Relaxed structures: Sc10Ga3Bi3

One point defect at a time was put into Sc10Ga3Bi3: Bi-on-Ga antisite; Sc-on-Bi antisite; Bi interstitial. The perfect cell has 32 atoms. Its lattice was held, and the atoms relaxed.

A neutral Bi-on-Ga antisite in Sc10Ga3Bi3 (P-62m), 32-atom cell, relaxed in r2SCAN:
{"group": "Amm2", "cell": {"a": 12.172, "b": 14.353, "c": 8.287}, "sites": [["Bi", "2a", 0, 0, 0.6185], ["Bi", "4c", 0.2515, 0, 0.3963], ["Bi", "8f", 0.2519, 0.1985, 0.7987], ["Ga", "2b", 0.5, 0, 0.6105], ["Ga", "4d", 0, 0.1963, 0.1999], ["Ga", "4e", 0.5, 0.1949, 0.1938], ["Sc", "2a", 0, 0, 0.2341], ["Sc", "2b", 0.5, 0, 0.2371], ["Sc", "4c", 0.2574, 0, 0.7645], ["Sc", "4d", 0, 0.1261, 0.8946], ["Sc", "4e", 0.5, 0.1196, 0.8798], ["Sc", "8f", 0.1196, 0.1724, 0.4972], ["Sc", "8f", 0.2499, 0.1177, 0.1164], ["Sc", "8f", 0.3835, 0.1666, 0.4983]]}

A neutral Bi-on-Ga antisite in Sc10Ga3Bi3 (P-62m), 32-atom cell, relaxed in PBEsol:
{"group": "Amm2", "cell": {"a": 11.99, "b": 14.247, "c": 8.225}, "sites": [["Bi", "2a", 0, 0, 0.6171], ["Bi", "4c", 0.2514, 0, 0.3975], ["Bi", "8f", 0.2522, 0.1989, 0.7982], ["Ga", "2b", 0.5, 0, 0.6093], ["Ga", "4d", 0, 0.1969, 0.2004], ["Ga", "4e", 0.5, 0.1954, 0.1944], ["Sc", "2a", 0, 0, 0.2333], ["Sc", "2b", 0.5, 0, 0.2358], ["Sc", "4c", 0.2566, 0, 0.7654], ["Sc", "4d", 0, 0.1256, 0.8949], ["Sc", "4e", 0.5, 0.1189, 0.8804], ["Sc", "8f", 0.1201, 0.1724, 0.4972], ["Sc", "8f", 0.2499, 0.1174, 0.1161], ["Sc", "8f", 0.3831, 0.1665, 0.4982]]}

A neutral Sc-on-Bi antisite in Sc10Ga3Bi3 (P-62m), 32-atom cell, relaxed in r2SCAN:
{"group": "Amm2", "cell": {"a": 12.172, "b": 14.353, "c": 8.287}, "sites": [["Bi", "2b", 0.5, 0, 0.3959], ["Bi", "4d", 0, 0.1965, 0.8027], ["Bi", "4e", 0.5, 0.1999, 0.7969], ["Ga", "4c", 0.2322, 0, 0.6004], ["Ga", "8f", 0.254, 0.1957, 0.193], ["Sc", "2a", 0, 0, 0.4331], ["Sc", "2a", 0, 0, 0.7854], ["Sc", "2b", 0.5, 0, 0.763], ["Sc", "4c", 0.2441, 0, 0.2351], ["Sc", "4d", 0, 0.1133, 0.1341], ["Sc", "4e", 0.5, 0.1168, 0.1138], ["Sc", "8f", 0.1325, 0.1736, 0.4965], ["Sc", "8f", 0.2501, 0.1194, 0.878], ["Sc", "8f", 0.3654, 0.1644, 0.4967]]}

A neutral Sc-on-Bi antisite in Sc10Ga3Bi3 (P-62m), 32-atom cell, relaxed in PBEsol:
{"group": "Amm2", "cell": {"a": 11.99, "b": 14.247, "c": 8.225}, "sites": [["Bi", "2a", 0, 0, 0.3972], ["Bi", "4d", 0, 0.2005, 0.7974], ["Bi", "4e", 0.5, 0.1977, 0.8024], ["Ga", "4c", 0.2662, 0, 0.6004], ["Ga", "8f", 0.2466, 0.1961, 0.194], ["Sc", "2a", 0, 0, 0.7633], ["Sc", "2b", 0.5, 0, 0.4283], ["Sc", "2b", 0.5, 0, 0.7797], ["Sc", "4c", 0.2539, 0, 0.2348], ["Sc", "4d", 0, 0.1165, 0.1141], ["Sc", "4e", 0.5, 0.1132, 0.1309], ["Sc", "8f", 0.1339, 0.1647, 0.4978], ["Sc", "8f", 0.2501, 0.119, 0.8788], ["Sc", "8f", 0.3678, 0.1724, 0.4974]]}

A neutral Bi interstitial in Sc10Ga3Bi3 (P-62m), 32-atom cell, relaxed in r2SCAN:
33
Lattice="8.2867 0 0 -4.1433 7.1765 0 0 0 12.1718" pbc="T T T"
Ga 5.066 0.06 0.12
Bi 1.631 2.824 0.063
Ga -2.482 4.418 0.12
Sc 7.188 1.797 0.188
Sc 3.186 5.518 0.246
Sc -2.038 7.124 0.188
Sc 4.263 2.462 1.515
Sc 0.001 4.923 1.515
Bi 3.358 0.104 3.121
Sc 6.388 0.091 3.148
Bi -1.589 2.96 3.121
Bi 2.542 4.404 3.141
Sc -3.115 5.578 3.148
Sc 1.021 1.768 3.207
Sc 4.203 2.483 4.724
Sc 0.049 4.881 4.724
Sc 2.043 0.096 6.085
Ga 5.11 0.095 6.12
Sc -0.938 1.817 6.085
Ga 1.667 2.887 6.113
Ga -2.473 4.473 6.12
Sc 3.208 5.556 6.08
Sc 4.192 2.498 7.547
Sc 0.067 4.879 7.547
Sc 6.366 0.106 8.9
Sc 1.041 1.803 8.902
Sc -3.091 5.566 8.9
Bi 3.355 0.108 9.159
Bi -1.584 2.96 9.159
Bi 2.556 4.427 9.163
Ga 0.028 0.049 10.692
Sc 4.276 2.458 10.772
Sc -0.01 4.932 10.772

A neutral Bi interstitial in Sc10Ga3Bi3 (P-62m), 32-atom cell, relaxed in PBEsol:
33
Lattice="8.2252 0 0 -4.1126 7.1233 0 0 0 11.9899" pbc="T T T"
Bi 1.613 2.793 0.049
Ga 5.039 0.057 0.104
Ga -2.47 4.392 0.104
Sc 7.121 1.808 0.179
Sc 3.153 5.461 0.234
Sc -1.994 7.071 0.179
Sc 4.224 2.445 1.495
Sc 0.005 4.88 1.495
Bi 3.338 0.101 3.075
Sc 6.339 0.088 3.095
Bi -1.582 2.941 3.075
Bi 2.518 4.362 3.092
Sc -3.093 5.534 3.095
Sc 1.011 1.751 3.153
Sc 4.172 2.462 4.65
Sc 0.046 4.845 4.65
Sc 2.027 0.095 5.996
Ga 5.064 0.094 6.031
Sc -0.932 1.803 5.996
Ga 1.658 2.871 6.021
Ga -2.451 4.433 6.031
Sc 3.184 5.516 5.991
Sc 4.156 2.483 7.45
Sc 0.072 4.841 7.45
Sc 6.296 0.109 8.774
Sc 1.047 1.814 8.778
Sc -3.054 5.507 8.774
Bi 3.321 0.107 9.028
Bi -1.568 2.93 9.028
Bi 2.545 4.409 9.048
Ga 0.034 0.058 10.532
Sc 4.241 2.439 10.603
Sc -0.008 4.892 10.603
